Relaxed structures: Na2InBiCl6

In Na2InBiCl6, every Na atom was replaced by Li, K, Rb or Ag. Each began in the structure of Na2InBiCl6, and the atoms and the lattice relaxed within its symmetry.

Na2InBiCl6 (R3), relaxed in r2SCAN:
{"group": "R3", "cell": {"a": 7.212, "c": 19.354}, "sites": [["Bi", "3a", 0, 0, 0.3178], ["Cl", "9b", 0.0038, 0.3233, 0.9145], ["Cl", "9b", 0.0819, 0.7236, 0.0749], ["In", "3a", 0, 0, 0.7995], ["Na", "3a", 0, 0, 0.5153], ["Na", "3a", 0, 0, 0.9988]]}

Na2InBiCl6 (R3), relaxed in PBEsol:
{"group": "R3", "cell": {"a": 7.173, "c": 19.356}, "sites": [["Bi", "3a", 0, 0, 0.3172], ["Cl", "9b", 0.0087, 0.3239, 0.9137], ["Cl", "9b", 0.0716, 0.7094, 0.0739], ["In", "3a", 0, 0, 0.804], ["Na", "3a", 0, 0, 0.0007], ["Na", "3a", 0, 0, 0.5148]]}

Li2InBiCl6 (R-3), relaxed in r2SCAN:
{"group": "R-3", "cell": {"a": 6.631, "c": 22.838}, "sites": [["Bi", "3b", 0, 0, 0.5], ["Cl", "18f", 0.0015, 0.3475, 0.5636], ["In", "3a", 0, 0, 0], ["Li", "6c", 0, 0, 0.1718]]}

Ag2InBiCl6 (R3), relaxed in PBEsol:
{"group": "R3", "cell": {"a": 7.036, "c": 18.927}, "sites": [["Ag", "3a", 0, 0, 0.515], ["Ag", "3a", 0, 0, 0.9937], ["Bi", "3a", 0, 0, 0.3182], ["Cl", "9b", 0.015, 0.3362, 0.5811], ["Cl", "9b", 0.0844, 0.7365, 0.0759], ["In", "3a", 0, 0, 0.8018]]}

Ag2InBiCl6 (R3), held on the lattice of Na2InBiCl6, relaxed in r2SCAN:
{"group": "R3", "cell": {"a": 7.211, "c": 19.353}, "sites": [["Ag", "3a", 0, 0, 0.0057], ["Ag", "3a", 0, 0, 0.4817], ["Bi", "3a", 0, 0, 0.6809], ["Cl", "9b", 0.0045, 0.3448, 0.7521], ["Cl", "9b", 0.0204, 0.5992, 0.2594], ["In", "3a", 0, 0, 0.1976]]}

Ag2InBiCl6 (R3), held on the lattice of Na2InBiCl6, relaxed in PBEsol:
{"group": "R3", "cell": {"a": 7.173, "c": 19.356}, "sites": [["Ag", "3a", 0, 0, 0.5191], ["Ag", "3a", 0, 0, 0.9953], ["Bi", "3a", 0, 0, 0.3181], ["Cl", "9b", 0.0165, 0.3375, 0.5811], ["Cl", "9b", 0.0868, 0.7325, 0.0723], ["In", "3a", 0, 0, 0.807]]}
